Relaxed structures: PdNiSi2

Biaxial strain was applied to PdNiSi2 in the (001) plane. Positive strain is tensile. Indices refer to the conventional cell of the ordered crystal (P21/m). The atoms and the rest of the lattice relaxed, so that the only stress is the imposed one.

PdNiSi2 (P21/m), -1% biaxial strain in the (001) plane, relaxed in PBEsol (VASP):
{"group": "P2_1/m", "cell": {"a": 5.268, "b": 3.382, "c": 5.897, "beta": 90.49}, "sites": [["Ni", "2e", 0.0087, 0.25, 0.8099], ["Pd", "2e", 0.4946, 0.75, 0.3059], ["Si", "2e", 0.1596, 0.25, 0.4197], ["Si", "2e", 0.2977, 0.75, 0.9228]]}

PdNiSi2 (P21/m), -0.5% biaxial strain in the (001) plane, relaxed in PBEsol (VASP):
{"group": "P2_1/m", "cell": {"a": 5.295, "b": 3.399, "c": 5.86, "beta": 90.48}, "sites": [["Ni", "2e", 0.0088, 0.25, 0.8105], ["Pd", "2e", 0.4946, 0.75, 0.306], ["Si", "2e", 0.1595, 0.25, 0.4188], ["Si", "2e", 0.2976, 0.75, 0.9215]]}

PdNiSi2 (P21/m), +0.5% biaxial strain in the (001) plane, relaxed in PBEsol (VASP):
{"group": "P2_1/m", "cell": {"a": 5.348, "b": 3.433, "c": 5.789, "beta": 90.46}, "sites": [["Ni", "2e", 0.0088, 0.25, 0.8115], ["Pd", "2e", 0.4947, 0.75, 0.306], ["Si", "2e", 0.1595, 0.25, 0.4169], ["Si", "2e", 0.297, 0.75, 0.9188]]}

PdNiSi2 (P21/m), +1% biaxial strain in the (001) plane, relaxed in PBEsol (VASP):
{"group": "P2_1/m", "cell": {"a": 5.375, "b": 3.45, "c": 5.755, "beta": 90.46}, "sites": [["Ni", "2e", 0.0087, 0.25, 0.812], ["Pd", "2e", 0.4949, 0.75, 0.306], ["Si", "2e", 0.1595, 0.25, 0.4159], ["Si", "2e", 0.2967, 0.75, 0.9174]]}

PdNiSi2 (P21/m), +1% biaxial strain in the (001) plane, other dimensions held, relaxed in PBEsol (VASP):
{"group": "P2_1/m", "cell": {"a": 5.375, "b": 3.45, "c": 5.824, "beta": 90.47}, "sites": [["Ni", "2e", 0.0081, 0.25, 0.8106], ["Pd", "2e", 0.4956, 0.75, 0.3054], ["Si", "2e", 0.1603, 0.25, 0.4173], ["Si", "2e", 0.2961, 0.75, 0.9189]]}
